Computed properties of MoCr6Co (P-6m2)

This crystal was modelled from MoRe6Co (P-6m2; itself made from MoRe3 by substitution) by replacing Re by Cr.

VASP relaxed the cell in PBEsol, with PBE PAW potentials (Cr_pv, Co, Mo_sv), a 500 eV cutoff, Gaussian smearing of 0.1 eV. A copy was also relaxed with the machine-learned potential MACE-MPA-0.

Computing times, on virtual CPUs of a shared server
Method | k-points | One run
PBEsol (VASP) | 8×8×8 | 1.9 min on 4 CPUs
MACE-MPA-0 | n/a | under 1 s on 1 CPU
One run is the wall time to compute the 8-atom cell from scratch, at fixed geometry with those k-points, plus any analysis of its bands, orbitals and charges, which differs between methods.

A machine-learned potential finds that this structure, once disturbed, distorts and gains at least 230 meV per atom. The properties listed below are for a state with no moment on Co or Cr. The density of states is a broadened average over interpolated bands, and can be 20% or more from the value at the Fermi level itself.

The crystal is hexagonal (P-6m2). Its primitive cell in extended XYZ format, in Å:
8
Lattice="0 -4.3764 2.5267 0 4.3764 2.5267 -4.265 0 0" pbc="T T T"
Co 0 1.459 2.527
Mo -2.132 0 0
Cr 0 -0.775 3.711
Cr 0 -2.826 2.527
Cr 0 -0.775 1.343
Cr -2.132 2.173 3.763
Cr -2.132 0.031 2.527
Cr -2.132 2.173 1.29

At 0 K, MACE-MPA-0 finds it unstable, with imaginary vibration at the zone centre (down to 66i cm⁻¹). In PBEsol it is unstable against its elements.

Property | Method and value
Formation energy (eV/atom) | PBEsol gives 0.389, MACE-MPA-0 gives 0.351
Volume per atom (Å³) | PBEsol gives 11.79, MACE-MPA-0 gives 12.25
Density of states at E_F (states/eV per atom) | PBEsol gives 1.67

It has no band gap in PBEsol, and the states at the Fermi level are mainly Cr d.